Relaxed structures: CuNiZn2Ge

In CuNiZn2Ge, a fraction x of the Ge atoms was replaced by Si. Every composition used one cell of 10 atoms with 2 of these sites, and the atoms and the lattice relaxed.

CuNiZn2Ge (P2/m), relaxed in r2SCAN:
{"group": "P2/m", "cell": {"a": 5.048, "b": 3.99, "c": 6.893, "beta": 90.22}, "sites": [["Cu", "2m", 0.147, 0, 0.3339], ["Ge", "1a", 0, 0, 0], ["Ge", "1f", 0, 0.5, 0.5], ["Ni", "2n", 0.1204, 0.5, 0.8318], ["Zn", "2m", 0.3658, 0, 0.6729], ["Zn", "2n", 0.3825, 0.5, 0.1635]]}

CuNiZn2Ge (P2/m), relaxed in PBEsol:
{"group": "P2/m", "cell": {"a": 5.021, "b": 3.98, "c": 6.873, "beta": 90.22}, "sites": [["Cu", "2m", 0.146, 0, 0.3339], ["Ge", "1a", 0, 0, 0], ["Ge", "1f", 0, 0.5, 0.5], ["Ni", "2n", 0.1202, 0.5, 0.8319], ["Zn", "2m", 0.3666, 0, 0.6728], ["Zn", "2n", 0.3829, 0.5, 0.1636]]}

CuNiZn2Ge (P2/m), relaxed in r2SCAN+rVV10:
{"group": "P2/m", "cell": {"a": 5.025, "b": 3.975, "c": 6.868, "beta": 90.23}, "sites": [["Cu", "2m", 0.1471, 0, 0.3339], ["Ge", "1a", 0, 0, 0], ["Ge", "1f", 0, 0.5, 0.5], ["Ni", "2n", 0.121, 0.5, 0.8319], ["Zn", "2m", 0.3657, 0, 0.6728], ["Zn", "2n", 0.3823, 0.5, 0.1635]]}

CuNiZn2Ge (P2/m), relaxed in HSE06:
{"group": "P2/m", "cell": {"a": 5.112, "b": 4.005, "c": 6.93, "beta": 90.29}, "sites": [["Cu", "2m", 0.1464, 0, 0.3339], ["Ge", "1a", 0, 0, 0], ["Ge", "1f", 0, 0.5, 0.5], ["Ni", "2n", 0.1177, 0.5, 0.8312], ["Zn", "2m", 0.3638, 0, 0.6742], ["Zn", "2n", 0.3804, 0.5, 0.1625]]}

CuNiZn2Ge (P2/m), relaxed in HSEsol:
{"group": "P2/m", "cell": {"a": 5.043, "b": 3.958, "c": 6.851, "beta": 90.29}, "sites": [["Cu", "2m", 0.1461, 0, 0.3339], ["Ge", "1a", 0, 0, 0], ["Ge", "1f", 0, 0.5, 0.5], ["Ni", "2n", 0.1183, 0.5, 0.8313], ["Zn", "2m", 0.3639, 0, 0.6738], ["Zn", "2n", 0.3802, 0.5, 0.1626]]}

Cu2Ni2Zn4SiGe (P2/m), relaxed in PBEsol:
{"group": "P2/m", "cell": {"a": 5.026, "b": 3.917, "c": 6.827, "beta": 90.45}, "sites": [["Cu", "2m", 0.1459, 0, 0.3278], ["Ge", "1f", 0, 0.5, 0.5], ["Ni", "2n", 0.1182, 0.5, 0.837], ["Si", "1a", 0, 0, 0], ["Zn", "2m", 0.3647, 0, 0.673], ["Zn", "2n", 0.3818, 0.5, 0.1614]]}

Cu2Ni2Zn4SiGe (P2/m), relaxed in r2SCAN+rVV10:
{"group": "P2/m", "cell": {"a": 5.026, "b": 3.914, "c": 6.823, "beta": 90.46}, "sites": [["Cu", "2m", 0.1468, 0, 0.3278], ["Ge", "1f", 0, 0.5, 0.5], ["Ni", "2n", 0.1187, 0.5, 0.8371], ["Si", "1a", 0, 0, 0], ["Zn", "2m", 0.3637, 0, 0.6731], ["Zn", "2n", 0.381, 0.5, 0.1613]]}

Cu2Ni2Zn4SiGe (P2/m), relaxed in HSE06:
{"group": "P2/m", "cell": {"a": 5.119, "b": 3.939, "c": 6.88, "beta": 90.47}, "sites": [["Cu", "2m", 0.1459, 0, 0.3279], ["Ge", "1f", 0, 0.5, 0.5], ["Ni", "2n", 0.1153, 0.5, 0.8368], ["Si", "1a", 0, 0, 0], ["Zn", "2m", 0.3621, 0, 0.6745], ["Zn", "2n", 0.379, 0.5, 0.1601]]}

Cu2Ni2Zn4SiGe (P2/m), relaxed in HSEsol:
{"group": "P2/m", "cell": {"a": 5.047, "b": 3.899, "c": 6.806, "beta": 90.45}, "sites": [["Cu", "2m", 0.1456, 0, 0.3283], ["Ge", "1f", 0, 0.5, 0.5], ["Ni", "2n", 0.116, 0.5, 0.8364], ["Si", "1a", 0, 0, 0], ["Zn", "2m", 0.3623, 0, 0.6741], ["Zn", "2n", 0.3789, 0.5, 0.1604]]}

CuNiZn2Si (P2/m), relaxed in PBEsol:
{"group": "P2/m", "cell": {"a": 5.026, "b": 3.892, "c": 6.722, "beta": 90.19}, "sites": [["Cu", "2m", 0.1403, 0, 0.3344], ["Ni", "2n", 0.1173, 0.5, 0.8314], ["Si", "1a", 0, 0, 0], ["Si", "1f", 0, 0.5, 0.5], ["Zn", "2m", 0.3663, 0, 0.6723], ["Zn", "2n", 0.3796, 0.5, 0.1634]]}

CuNiZn2Si (P2/m), relaxed in r2SCAN+rVV10:
{"group": "P2/m", "cell": {"a": 5.025, "b": 3.89, "c": 6.718, "beta": 90.19}, "sites": [["Cu", "2m", 0.141, 0, 0.3343], ["Ni", "2n", 0.1176, 0.5, 0.8314], ["Si", "1a", 0, 0, 0], ["Si", "1f", 0, 0.5, 0.5], ["Zn", "2m", 0.3652, 0, 0.6723], ["Zn", "2n", 0.3788, 0.5, 0.1634]]}

CuNiZn2Si (P2/m), relaxed in HSE06:
{"group": "P2/m", "cell": {"a": 5.12, "b": 3.914, "c": 6.768, "beta": 90.21}, "sites": [["Cu", "2m", 0.1401, 0, 0.3345], ["Ni", "2n", 0.1139, 0.5, 0.8305], ["Si", "1a", 0, 0, 0], ["Si", "1f", 0, 0.5, 0.5], ["Zn", "2m", 0.3638, 0, 0.6738], ["Zn", "2n", 0.3767, 0.5, 0.1619]]}

CuNiZn2Si (P2/m), relaxed in HSEsol:
{"group": "P2/m", "cell": {"a": 5.048, "b": 3.877, "c": 6.701, "beta": 90.2}, "sites": [["Cu", "2m", 0.1401, 0, 0.3345], ["Ni", "2n", 0.1147, 0.5, 0.8306], ["Si", "1a", 0, 0, 0], ["Si", "1f", 0, 0.5, 0.5], ["Zn", "2m", 0.3639, 0, 0.6734], ["Zn", "2n", 0.3769, 0.5, 0.1622]]}
